Computed properties of LaLuO3 (Pmn21)

LaLuO3 was built from Y2O3 (Pnma) by replacing Y by La, then replacing 50% of the La by Lu in an ordered pattern.

How was it computed?
r2SCAN: meta-GGA DFT (our DFT code), gave the structure
HSE06: hybrid DFT (VASP), at the r2SCAN geometry

Computing times, on virtual CPUs of a shared AMD EPYC server
Method | k-points | One run
r2SCAN (our DFT code) | 3×6×2 | 1.7 min on 1 CPU
r2SCAN+D3(BJ)-ATM (our DFT code) | 3×6×2 | 72 s on 1 CPU
MVS (VASP) | 3×6×2 | not given
B1WC (VASP) | 2×3×1 | not given
HSE06 (VASP) | 2×3×1 | not given
One run is the wall time to compute the 20-atom cell from scratch, at fixed geometry with those k-points, plus any analysis of its bands, orbitals and charges, which differs between methods.

Where are the atoms?
{"space_group": "Pmn21 (No. 31)", "abc_angstrom": [3.403, 6.097, 13.434], "angles": [90, 90, 90], "sites": [["O", "2a", 0, 0.8051, 0.6341], ["O", "2a", 0, 0.2992, 0.8907], ["O", "2a", 0, 0.8705, 0.2266], ["O", "2a", 0, 0.3608, 0.2858], ["O", "2a", 0, 0.101, 0.4293], ["O", "2a", 0, 0.5978, 0.05], ["Lu", "2a", 0, 0.9501, 0.8007], ["La", "2a", 0, 0.4418, 0.6965], ["La", "2a", 0, 0.016, 0.0501], ["Lu", "2a", 0, 0.4841, 0.4361]]}

What does the calculation predict?
Method | Band gap (eV) | Formation energy (eV/atom) | Volume per atom (Å³) | Mean static permittivity
r2SCAN | 2.94 | −3.620 | 13.94 | 29.0
HSE06 | 3.93 | n/a | n/a | n/a

In r2SCAN the gap is indirect; the valence edge is mainly O p; the conduction edge is mainly La d and Lu d.

What has been measured?
A sample of this composition has been made, with a cell that fits P-3m1 (Tromm et al., 2016).

What is known of its stability?
At 0 K, r2SCAN finds no imaginary vibration at the zone centre, though the machine-learned potential MACE-MPA-0+D3(BJ) finds it unstable against strain. Its r2SCAN energy of mixing from La2O3 and Lu2O3 in the Pnma structure is +65 meV/atom.